Relaxed structures: Al15SiP12As4

A second Si atom was put on Al sites at different distances from the first, in Si-doped Al4P3As. All runs used one cell of 32 atoms, in which the atoms and the lattice relaxed.

Al15SiP12As4 (Imm2), spin-polarized, relaxed in r2SCAN:
{"group": "Imm2", "cell": {"a": 7.833, "b": 7.836, "c": 21.819}, "sites": [["Al", "2a", 0, 0, 0.1842], ["Al", "2a", 0, 0, 0.4376], ["Al", "2a", 0, 0, 0.6842], ["Al", "2a", 0, 0, 0.9397], ["Al", "2b", 0, 0.5, 0.182], ["Al", "2b", 0, 0.5, 0.6865], ["Al", "2b", 0, 0.5, 0.9387], ["Al", "8e", 0.2469, 0.2504, 0.3165], ["Al", "8e", 0.2495, 0.2529, 0.5607], ["As", "4d", 0, 0.2467, 0.7519], ["As", "4d", 0, 0.2518, 0.2492], ["P", "4c", 0.2439, 0.5, 0.3799], ["P", "4c", 0.2468, 0, 0.621], ["P", "4c", 0.2481, 0.5, 0.6235], ["P", "4c", 0.2499, 0, 0.3771], ["P", "4d", 0, 0.2499, 0.0001], ["P", "4d", 0, 0.2556, 0.4972], ["Si", "2b", 0, 0.5, 0.4388]]}

Al15SiP12As4 (Imm2), spin-polarized, relaxed in PBEsol:
{"group": "Imm2", "cell": {"a": 7.816, "b": 7.841, "c": 21.743}, "sites": [["Al", "2a", 0, 0, 0.0689], ["Al", "2a", 0, 0, 0.3112], ["Al", "2a", 0, 0, 0.5632], ["Al", "2b", 0, 0.5, 0.0663], ["Al", "2b", 0, 0.5, 0.3126], ["Al", "2b", 0, 0.5, 0.5659], ["Al", "2b", 0, 0.5, 0.8103], ["Al", "8e", 0.2462, 0.2496, 0.6894], ["Al", "8e", 0.2493, 0.2466, 0.9335], ["As", "4c", 0.246, 0.5, 0.9979], ["As", "4c", 0.2476, 0, 0.0009], ["P", "4c", 0.2432, 0, 0.7525], ["P", "4c", 0.2497, 0.5, 0.7498], ["P", "4d", 0, 0.2438, 0.8698], ["P", "4d", 0, 0.248, 0.6261], ["P", "4d", 0, 0.25, 0.3727], ["P", "4d", 0, 0.2537, 0.1295], ["Si", "2a", 0, 0, 0.8115]]}

Al7SiP6As2 (P1), close pair, relaxed in r2SCAN:
32
Lattice="-0.0048 7.8266 0.0065 -7.8341 0.0048 0.0051 3.9075 3.92 10.8291" pbc="T T T"
P -3.921 7.817 0.024
Al -3.894 1.968 1.313
Al -0.028 1.966 1.272
Al -0.031 5.865 1.321
Al -3.899 5.869 1.367
P -5.887 1.988 2.602
P -1.95 1.974 2.66
P -5.904 5.85 2.66
P -1.941 5.86 2.717
Al -5.88 7.854 3.948
Al -5.875 3.895 3.996
Al -1.965 3.893 4.045
Al -1.969 7.852 4.001
As -3.941 7.831 5.405
As -3.945 3.917 5.458
As 0.025 3.878 5.508
As 0.01 7.864 5.458
Al -3.934 5.898 6.869
Al -0.004 5.892 6.912
Al -3.93 9.762 6.854
Si 0 9.761 6.903
P -1.93 9.79 8.125
P -1.974 5.879 8.181
P 1.951 5.917 8.239
P 1.923 9.762 8.183
Al -1.952 3.916 9.495
Al 1.927 3.916 9.507
Al -1.956 7.841 9.474
Si 1.922 7.846 9.467
P 3.851 7.862 10.732
P 0.036 7.856 10.781
P -3.936 11.731 10.811

Al7SiP6As2 (P1), close pair, relaxed in PBEsol:
32
Lattice="-0.0036 7.8224 0.0083 -7.8254 0.0037 0.0061 3.9023 3.921 10.7876" pbc="T T T"
P -3.916 7.809 0.035
Al -3.886 1.968 1.308
Al -0.034 1.969 1.252
Al -0.035 5.861 1.316
Al -3.888 5.864 1.375
P -5.885 1.993 2.577
P -1.944 1.977 2.648
P -5.9 5.843 2.648
P -1.933 5.853 2.718
Al -5.876 7.854 3.916
Al -5.87 3.889 3.978
Al -1.96 3.886 4.039
Al -1.963 7.852 3.983
As -3.944 3.915 5.446
As -3.94 7.826 5.378
As 0.015 7.861 5.436
As 0.031 3.874 5.498
Al -3.933 5.9 6.849
Al -3.925 9.75 6.834
Al -0.004 5.895 6.894
Si 0.004 9.751 6.88
P -1.919 9.785 8.096
P -1.973 5.877 8.156
P 1.948 5.922 8.215
P 1.915 9.757 8.155
Al -1.95 7.84 9.44
Si 1.914 7.848 9.431
Al -1.946 3.912 9.46
Al 1.919 3.916 9.472
P 0.04 7.857 10.746
P 3.839 7.869 10.682
P -3.932 11.723 10.767

Al7SiP6As2 (Imm2), middle pair, relaxed in r2SCAN:
{"group": "Imm2", "cell": {"a": 7.828, "b": 7.836, "c": 21.698}, "sites": [["Al", "2a", 0, 0, 0.1823], ["Al", "2a", 0, 0, 0.9403], ["Al", "2b", 0, 0.5, 0.185], ["Al", "2b", 0, 0.5, 0.4378], ["Al", "2b", 0, 0.5, 0.6822], ["Al", "2b", 0, 0.5, 0.9393], ["Al", "8e", 0.2473, 0.2472, 0.5611], ["Al", "8e", 0.2474, 0.2512, 0.3164], ["As", "4d", 0, 0.2484, 0.2495], ["As", "4d", 0, 0.2504, 0.7496], ["P", "4c", 0.2442, 0, 0.6254], ["P", "4c", 0.2464, 0, 0.3786], ["P", "4c", 0.248, 0.5, 0.6209], ["P", "4c", 0.2487, 0, 0.8776], ["P", "4d", 0, 0.2447, 0.497], ["P", "4d", 0, 0.2528, 0.0013], ["Si", "2a", 0, 0, 0.4381], ["Si", "2a", 0, 0, 0.6853]]}

Al7SiP6As2 (Imm2), middle pair, relaxed in PBEsol:
{"group": "Imm2", "cell": {"a": 7.812, "b": 7.832, "c": 21.634}, "sites": [["Al", "2a", 0, 0, 0.1849], ["Al", "2a", 0, 0, 0.4376], ["Al", "2a", 0, 0, 0.6818], ["Al", "2a", 0, 0, 0.9394], ["Al", "2b", 0, 0.5, 0.1815], ["Al", "2b", 0, 0.5, 0.9411], ["Al", "8e", 0.2463, 0.2534, 0.5611], ["Al", "8e", 0.2471, 0.2487, 0.3167], ["As", "4d", 0, 0.2491, 0.7496], ["As", "4d", 0, 0.2521, 0.2492], ["P", "4c", 0.2425, 0.5, 0.6255], ["P", "4c", 0.2462, 0.5, 0.3786], ["P", "4c", 0.2476, 0, 0.6203], ["P", "4c", 0.2481, 0.5, 0.8779], ["P", "4d", 0, 0.2465, 0.0017], ["P", "4d", 0, 0.2561, 0.4966], ["Si", "2b", 0, 0.5, 0.4377], ["Si", "2b", 0, 0.5, 0.6859]]}

Al7SiP6As2 (Imm2), far pair, relaxed in r2SCAN:
{"group": "Imm2", "cell": {"a": 7.844, "b": 7.853, "c": 21.569}, "sites": [["Al", "2a", 0, 0, 0.0661], ["Al", "2a", 0, 0, 0.3086], ["Al", "2a", 0, 0, 0.8143], ["Al", "2b", 0, 0.5, 0.0662], ["Al", "2b", 0, 0.5, 0.5673], ["Al", "2b", 0, 0.5, 0.8115], ["Al", "8e", 0.2459, 0.2536, 0.4333], ["Al", "8e", 0.2481, 0.2533, 0.1891], ["As", "4c", 0.243, 0, 0.5002], ["As", "4c", 0.2482, 0.5, 0.5007], ["P", "4c", 0.2471, 0.5, 0.7483], ["P", "4c", 0.2471, 0.5, 0.2535], ["P", "4d", 0, 0.2419, 0.6264], ["P", "4d", 0, 0.251, 0.1271], ["P", "4d", 0, 0.2528, 0.8745], ["P", "4d", 0, 0.2543, 0.3689], ["Si", "2a", 0, 0, 0.5665], ["Si", "2b", 0, 0.5, 0.3107]]}

Al7SiP6As2 (Imm2), far pair, relaxed in PBEsol:
{"group": "Imm2", "cell": {"a": 7.84, "b": 7.841, "c": 21.497}, "sites": [["Al", "2a", 0, 0, 0.3148], ["Al", "2a", 0, 0, 0.5663], ["Al", "2a", 0, 0, 0.8078], ["Al", "2b", 0, 0.5, 0.0682], ["Al", "2b", 0, 0.5, 0.3115], ["Al", "2b", 0, 0.5, 0.5658], ["Al", "8e", 0.2454, 0.2541, 0.9331], ["Al", "8e", 0.2476, 0.2542, 0.6891], ["As", "4c", 0.2424, 0, 0], ["As", "4c", 0.2476, 0.5, 0.001], ["P", "4c", 0.2464, 0.5, 0.2479], ["P", "4c", 0.2467, 0.5, 0.7539], ["P", "4d", 0, 0.2401, 0.1269], ["P", "4d", 0, 0.2514, 0.627], ["P", "4d", 0, 0.2533, 0.3747], ["P", "4d", 0, 0.2545, 0.8684], ["Si", "2a", 0, 0, 0.0664], ["Si", "2b", 0, 0.5, 0.8107]]}
